Relaxed structures: MgPbO2

One point defect at a time was put into MgPbO2: Mg vacancy (site 1 of 3); Mg vacancy (site 3 of 3); Pb vacancy (site 1 of 3). The perfect cell has 24 atoms. Its lattice was held, and the atoms relaxed.

A neutral Mg vacancy (site 1 of 3) in MgPbO2 (P4mm), 24-atom cell, relaxed in rev-vdW-DF2 (VASP) (doubtful):
{"group": "I4mm", "cell": {"a": 5.651, "c": 27.008}, "sites": [["Mg", "2a", 0, 0, 0.1762], ["Mg", "2a", 0, 0, 0.4944], ["Mg", "2a", 0, 0, 0.6768], ["Mg", "4b", 0, 0.5, 0.4882], ["O", "8c", 0.2429, 0.2429, 0.4825], ["O", "8c", 0.2451, 0.2451, 0.3543], ["O", "8c", 0.2499, 0.2499, 0.6628], ["Pb", "2a", 0, 0, 0.3885], ["Pb", "2a", 0, 0, 0.9297], ["Pb", "4b", 0, 0.5, 0.1182], ["Pb", "4b", 0, 0.5, 0.3115]]}

A neutral Mg vacancy (site 3 of 3) in MgPbO2 (P4mm), 24-atom cell, relaxed in rev-vdW-DF2 (VASP) (doubtful):
{"group": "I4mm", "cell": {"a": 5.651, "c": 27.008}, "sites": [["Mg", "2a", 0, 0, 0.0181], ["Mg", "4b", 0, 0.5, 0.013], ["Mg", "4b", 0, 0.5, 0.1669], ["O", "8c", 0.2451, 0.2451, 0.0217], ["O", "8c", 0.2498, 0.2498, 0.1581], ["O", "8c", 0.25, 0.25, 0.8372], ["Pb", "2a", 0, 0, 0.1315], ["Pb", "2a", 0, 0, 0.292], ["Pb", "2a", 0, 0, 0.5703], ["Pb", "2a", 0, 0, 0.7915], ["Pb", "4b", 0, 0.5, 0.3819]]}

A neutral Pb vacancy (site 1 of 3) in MgPbO2 (P4mm), 24-atom cell, relaxed in rev-vdW-DF2 (VASP):
{"group": "I4mm", "cell": {"a": 5.651, "c": 27.008}, "sites": [["Mg", "2a", 0, 0, 0.4958], ["Mg", "2a", 0, 0, 0.9955], ["Mg", "4b", 0, 0.5, 0.2045], ["Mg", "4b", 0, 0.5, 0.4922], ["O", "8c", 0.2334, 0.2334, 0.7053], ["O", "8c", 0.2418, 0.2418, 0.818], ["O", "8c", 0.25, 0.25, 0.494], ["Pb", "2a", 0, 0, 0.2652], ["Pb", "2a", 0, 0, 0.6536], ["Pb", "2a", 0, 0, 0.7755], ["Pb", "4b", 0, 0.5, 0.3623]]}
